Relaxed structures: Ga2AlAs2Sb

In Ga2AlAs2Sb, every As atom was replaced by N or P. Each began in the structure of Ga2AlAs2Sb, and the atoms and the lattice relaxed within its symmetry.

Ga2AlAs2Sb (P3m1), relaxed in PBE (VASP):
{"group": "P3m1", "cell": {"a": 4.174, "c": 10.248}, "sites": [["Al", "1a", 0, 0, 0.0139], ["As", "1b", "1/3", "2/3", 0.4104], ["As", "1c", "2/3", "1/3", 0.0888], ["Ga", "1b", "1/3", "2/3", 0.6524], ["Ga", "1c", "2/3", "1/3", 0.3336], ["Sb", "1a", 0, 0, 0.7509]]}

Ga2AlAs2Sb (P3m1), relaxed in WC (GPAW):
{"group": "P3m1", "cell": {"a": 4.124, "c": 10.126}, "sites": [["Al", "1a", 0, 0, 0.0137], ["As", "1b", "1/3", "2/3", 0.4101], ["As", "1c", "2/3", "1/3", 0.0888], ["Ga", "1b", "1/3", "2/3", 0.6528], ["Ga", "1c", "2/3", "1/3", 0.3337], ["Sb", "1a", 0, 0, 0.7509]]}

Ga2AlAs2Sb (P3m1), relaxed in PBEsol (SIESTA):
{"group": "P3m1", "cell": {"a": 4.137, "c": 10.151}, "sites": [["Al", "1a", 0, 0, 0.0138], ["As", "1b", "1/3", "2/3", 0.4101], ["As", "1c", "2/3", "1/3", 0.089], ["Ga", "1b", "1/3", "2/3", 0.6523], ["Ga", "1c", "2/3", "1/3", 0.3338], ["Sb", "1a", 0, 0, 0.7509]]}

Ga2AlN2Sb (P3m1), unstable to distortion according to a learned potential, relaxed in PBE (VASP):
{"group": "P3m1", "cell": {"a": 3.161, "c": 11.782}, "sites": [["Al", "1a", 0, 0, 0.0821], ["Ga", "1b", "1/3", "2/3", 0.5308], ["Ga", "1c", "2/3", "1/3", 0.3023], ["N", "1b", "1/3", "2/3", 0.3571], ["N", "1c", "2/3", "1/3", 0.1315], ["Sb", "1a", 0, 0, 0.8462]]}

Ga2AlN2Sb (P3m1), unstable to distortion according to a learned potential, relaxed in WC (GPAW):
{"group": "P3m1", "cell": {"a": 3.153, "c": 11.18}, "sites": [["Al", "1a", 0, 0, 0.0749], ["Ga", "1b", "1/3", "2/3", 0.5487], ["Ga", "1c", "2/3", "1/3", 0.3066], ["N", "1b", "1/3", "2/3", 0.3661], ["N", "1c", "2/3", "1/3", 0.1262], ["Sb", "1a", 0, 0, 0.8275]]}

Ga2AlP2Sb (P3m1), relaxed in PBE (VASP):
{"group": "P3m1", "cell": {"a": 4.055, "c": 9.991}, "sites": [["Al", "1a", 0, 0, 0.0212], ["Ga", "1b", "1/3", "2/3", 0.6439], ["Ga", "1c", "2/3", "1/3", 0.3337], ["P", "1b", "1/3", "2/3", 0.4067], ["P", "1c", "2/3", "1/3", 0.0924], ["Sb", "1a", 0, 0, 0.752]]}

Ga2AlP2Sb (P3m1), relaxed in WC (GPAW):
{"group": "P3m1", "cell": {"a": 4.02, "c": 9.904}, "sites": [["Al", "1a", 0, 0, 0.0205], ["Ga", "1b", "1/3", "2/3", 0.6454], ["Ga", "1c", "2/3", "1/3", 0.3336], ["P", "1b", "1/3", "2/3", 0.4067], ["P", "1c", "2/3", "1/3", 0.0915], ["Sb", "1a", 0, 0, 0.7523]]}

Ga2AlP2Sb (P3m1), relaxed in r2SCAN (GPAW):
{"group": "P3m1", "cell": {"a": 4.023, "c": 9.91}, "sites": [["Al", "1a", 0, 0, 0.0199], ["Ga", "1b", "1/3", "2/3", 0.6461], ["Ga", "1c", "2/3", "1/3", 0.3333], ["P", "1b", "1/3", "2/3", 0.4075], ["P", "1c", "2/3", "1/3", 0.0918], ["Sb", "1a", 0, 0, 0.7514]]}

Ga2AlP2Sb (P3m1), relaxed in PBEsol (SIESTA):
{"group": "P3m1", "cell": {"a": 4.028, "c": 9.911}, "sites": [["Al", "1a", 0, 0, 0.0207], ["Ga", "1b", "1/3", "2/3", 0.6445], ["Ga", "1c", "2/3", "1/3", 0.3338], ["P", "1b", "1/3", "2/3", 0.4068], ["P", "1c", "2/3", "1/3", 0.0923], ["Sb", "1a", 0, 0, 0.752]]}

Ga2AlP2Sb (P3m1), held on the lattice of Ga2AlAs2Sb, relaxed in PBE (VASP):
{"group": "P3m1", "cell": {"a": 4.174, "c": 10.248}, "sites": [["Al", "1a", 0, 0, 0.0208], ["Ga", "1b", "1/3", "2/3", 0.6446], ["Ga", "1c", "2/3", "1/3", 0.3337], ["P", "1b", "1/3", "2/3", 0.4077], ["P", "1c", "2/3", "1/3", 0.0927], ["Sb", "1a", 0, 0, 0.7503]]}

Ga2AlP2Sb (P3m1), held on the lattice of Ga2AlAs2Sb, relaxed in WC (GPAW):
{"group": "P3m1", "cell": {"a": 4.125, "c": 10.127}, "sites": [["Al", "1a", 0, 0, 0.0203], ["Ga", "1b", "1/3", "2/3", 0.6458], ["Ga", "1c", "2/3", "1/3", 0.3338], ["P", "1b", "1/3", "2/3", 0.4075], ["P", "1c", "2/3", "1/3", 0.0921], ["Sb", "1a", 0, 0, 0.7505]]}
